Relaxed structures: Ta5Cr

One point defect at a time was put into Ta5Cr: Cr vacancy; Ta vacancy (site 1 of 3); Ta vacancy (site 3 of 3). The perfect cell has 24 atoms. Its lattice was held, and the atoms relaxed.

Ta5Cr (Cmmm), relaxed in PBEsol:
{"group": "Cmmm", "cell": {"a": 4.589, "b": 13.56, "c": 3.205}, "sites": [["Cr", "2c", 0, 0.5, 0.5], ["Ta", "2a", 0, 0, 0], ["Ta", "4i", 0, 0.3444, 0], ["Ta", "4j", 0, 0.1687, 0.5]]}

Ta5Cr (Cmmm), relaxed in r2SCAN+rVV10:
{"group": "Cmmm", "cell": {"a": 4.595, "b": 13.678, "c": 3.214}, "sites": [["Cr", "2c", 0, 0.5, 0.5], ["Ta", "2a", 0, 0, 0], ["Ta", "4i", 0, 0.346, 0], ["Ta", "4j", 0, 0.1703, 0.5]]}

A neutral Cr vacancy in Ta5Cr (Cmmm), 24-atom cell, relaxed in r2SCAN:
{"group": "C2/m", "cell": {"a": 7.93, "b": 13.704, "c": 7.93, "beta": 108.85}, "sites": [["Cr", "2a", 0, 0, 0], ["Cr", "4i", 0.246, 0, 0.7539], ["Ta", "4g", 0, 0.3325, 0], ["Ta", "4h", 0, 0.1715, 0.5], ["Ta", "4i", 0.1269, 0.5, 0.8677], ["Ta", "4i", 0.1291, 0, 0.3767], ["Ta", "8j", 0.1224, 0.3541, 0.3775], ["Ta", "8j", 0.1261, 0.1545, 0.8741], ["Ta", "8j", 0.2439, 0.1733, 0.2469]]}

A neutral Cr vacancy in Ta5Cr (Cmmm), 24-atom cell, relaxed in PBEsol:
{"group": "C2/m", "cell": {"a": 7.884, "b": 13.56, "c": 7.884, "beta": 108.81}, "sites": [["Cr", "2a", 0, 0, 0], ["Cr", "4i", 0.2449, 0, 0.7545], ["Ta", "4g", 0, 0.3337, 0], ["Ta", "4h", 0, 0.1707, 0.5], ["Ta", "4i", 0.1258, 0.5, 0.8682], ["Ta", "4i", 0.1292, 0, 0.3767], ["Ta", "8j", 0.1233, 0.3525, 0.3781], ["Ta", "8j", 0.1254, 0.1558, 0.8738], ["Ta", "8j", 0.2446, 0.1722, 0.2466]]}

A neutral Cr vacancy in Ta5Cr (Cmmm), 24-atom cell, relaxed in r2SCAN+rVV10:
{"group": "C2/m", "cell": {"a": 7.902, "b": 13.678, "c": 7.902, "beta": 108.89}, "sites": [["Cr", "2a", 0, 0, 0], ["Cr", "4i", 0.2459, 0, 0.7543], ["Ta", "4g", 0, 0.3325, 0], ["Ta", "4h", 0, 0.1714, 0.5], ["Ta", "4i", 0.1268, 0.5, 0.8677], ["Ta", "4i", 0.1291, 0, 0.3767], ["Ta", "8j", 0.122, 0.354, 0.3779], ["Ta", "8j", 0.1261, 0.1547, 0.874], ["Ta", "8j", 0.2438, 0.1733, 0.2468]]}

A neutral Ta vacancy (site 1 of 3) in Ta5Cr (Cmmm), 24-atom cell, relaxed in r2SCAN:
{"group": "C2/m", "cell": {"a": 7.93, "b": 13.704, "c": 7.93, "beta": 108.85}, "sites": [["Cr", "4i", 0.1206, 0.5, 0.8746], ["Cr", "4i", 0.1268, 0, 0.3765], ["Ta", "2d", 0, 0.5, 0.5], ["Ta", "4g", 0, 0.3423, 0], ["Ta", "4h", 0, 0.1518, 0.5], ["Ta", "4i", 0.2454, 0.5, 0.251], ["Ta", "8j", 0.116, 0.1586, 0.8844], ["Ta", "8j", 0.1271, 0.3299, 0.3725], ["Ta", "8j", 0.2422, 0.344, 0.746]]}

A neutral Ta vacancy (site 1 of 3) in Ta5Cr (Cmmm), 24-atom cell, relaxed in PBEsol:
{"group": "C2/m", "cell": {"a": 7.884, "b": 13.56, "c": 7.884, "beta": 108.81}, "sites": [["Cr", "4i", 0.1193, 0.5, 0.8754], ["Cr", "4i", 0.1274, 0, 0.3786], ["Ta", "2d", 0, 0.5, 0.5], ["Ta", "4g", 0, 0.3407, 0], ["Ta", "4h", 0, 0.1537, 0.5], ["Ta", "4i", 0.2448, 0.5, 0.2511], ["Ta", "8j", 0.1174, 0.1583, 0.8837], ["Ta", "8j", 0.1264, 0.3306, 0.3722], ["Ta", "8j", 0.2436, 0.3436, 0.7464]]}

A neutral Ta vacancy (site 1 of 3) in Ta5Cr (Cmmm), 24-atom cell, relaxed in r2SCAN+rVV10:
{"group": "C2/m", "cell": {"a": 7.902, "b": 13.678, "c": 7.902, "beta": 108.89}, "sites": [["Cr", "4i", 0.121, 0.5, 0.875], ["Cr", "4i", 0.1265, 0, 0.376], ["Ta", "2d", 0, 0.5, 0.5], ["Ta", "4g", 0, 0.3421, 0], ["Ta", "4h", 0, 0.152, 0.5], ["Ta", "4i", 0.2456, 0.5, 0.2512], ["Ta", "8j", 0.116, 0.1582, 0.8845], ["Ta", "8j", 0.1273, 0.33, 0.3724], ["Ta", "8j", 0.2419, 0.3438, 0.7458]]}

A neutral Ta vacancy (site 3 of 3) in Ta5Cr (Cmmm), 24-atom cell, relaxed in r2SCAN:
23
Lattice="-2.3066 -6.8518 -3.2249 -2.3066 6.8518 -3.2249 4.6132 0 -6.4498" pbc="T T T"
Ta 0.009 0.001 -9.684
Ta 0 -2.376 -8.062
Cr -2.273 -0.05 -8.051
Cr 2.273 -0.05 -8.074
Ta 0 2.3 -8.062
Ta 2.283 4.603 -8.087
Ta 2.293 -4.51 -7.981
Ta 2.315 -2.118 -6.453
Ta -2.393 2.095 -6.481
Ta 2.403 2.081 -6.526
Ta -0.096 -4.771 -6.373
Ta -2.316 -2.164 -6.392
Ta -0.009 0.001 -6.441
Ta -0.009 4.734 -6.447
Ta 0.014 2.342 -4.919
Ta 0.024 -2.249 -4.812
Cr -2.307 0.017 -4.837
Cr 2.307 0.035 -4.837
Ta -2.307 4.523 -4.837
Ta -2.284 -6.768 -3.318
Ta -2.297 -2.164 -3.282
Ta -2.22 2.095 -3.194
Ta -0.022 0.084 -3.132

A neutral Ta vacancy (site 3 of 3) in Ta5Cr (Cmmm), 24-atom cell, relaxed in PBEsol:
23
Lattice="-2.2943 -6.78 -3.2055 -2.2943 6.78 -3.2055 4.5886 0 -6.4109" pbc="T T T"
Ta 0.01 0.001 -9.627
Ta 0 -2.329 -8.014
Cr -2.256 -0.048 -8.001
Cr 2.256 -0.048 -8.026
Ta 0 2.265 -8.014
Ta 2.269 4.56 -8.036
Ta 2.282 -4.481 -7.946
Ta 2.385 2.08 -6.483
Ta -2.305 -2.163 -6.352
Ta 2.304 -2.119 -6.419
Ta -0.01 0.001 -6.401
Ta -2.376 2.095 -6.44
Ta -0.01 4.661 -6.403
Ta -0.091 -4.7 -6.339
Ta 0.012 2.299 -4.876
Ta 0.025 -2.22 -4.786
Cr -2.294 0.012 -4.808
Cr 2.294 0.029 -4.808
Ta -2.294 4.496 -4.808
Ta -2.27 -6.694 -3.298
Ta -2.284 -2.163 -3.264
Ta -2.212 2.095 -3.176
Ta -0.024 0.086 -3.113

A neutral Ta vacancy (site 3 of 3) in Ta5Cr (Cmmm), 24-atom cell, relaxed in r2SCAN+rVV10:
23
Lattice="-2.2975 -6.839 -3.2142 -2.2975 6.839 -3.2142 4.595 0 -6.4285" pbc="T T T"
Ta 0.009 0.001 -9.651
Ta 2.273 4.594 -8.06
Ta 2.282 -4.502 -7.953
Ta 0 -2.37 -8.036
Cr -2.262 -0.051 -8.024
Cr 2.262 -0.051 -8.047
Ta 0 2.298 -8.036
Ta -2.386 2.095 -6.458
Ta 2.398 2.078 -6.508
Ta -2.308 -2.166 -6.368
Ta 2.307 -2.115 -6.433
Ta -0.009 0.001 -6.421
Ta -0.009 4.724 -6.423
Ta -0.1 -4.761 -6.349
Ta 0.015 2.337 -4.904
Ta 0.025 -2.245 -4.796
Cr -2.297 0.016 -4.821
Cr 2.297 0.036 -4.821
Ta -2.297 4.515 -4.821
Ta -2.274 -6.755 -3.306
Ta -2.287 -2.166 -3.274
Ta -2.209 2.095 -3.185
Ta -0.024 0.084 -3.123
